Relaxed structures: PdPtCu6

In PdPtCu6, every Pd atom was replaced by Ni or As. Each began in the structure of PdPtCu6, and the atoms and the lattice relaxed within its symmetry.

PtAsCu6 (Fm-3m), held on the lattice of PdPtCu6, relaxed in PBE:
{"group": "Fm-3m", "cell": {"a": 7.447}, "sites": [["As", "4a", 0, 0, 0], ["Cu", "24d", 0, 0.25, 0.25], ["Pt", "4b", 0, 0, 0.5]]}
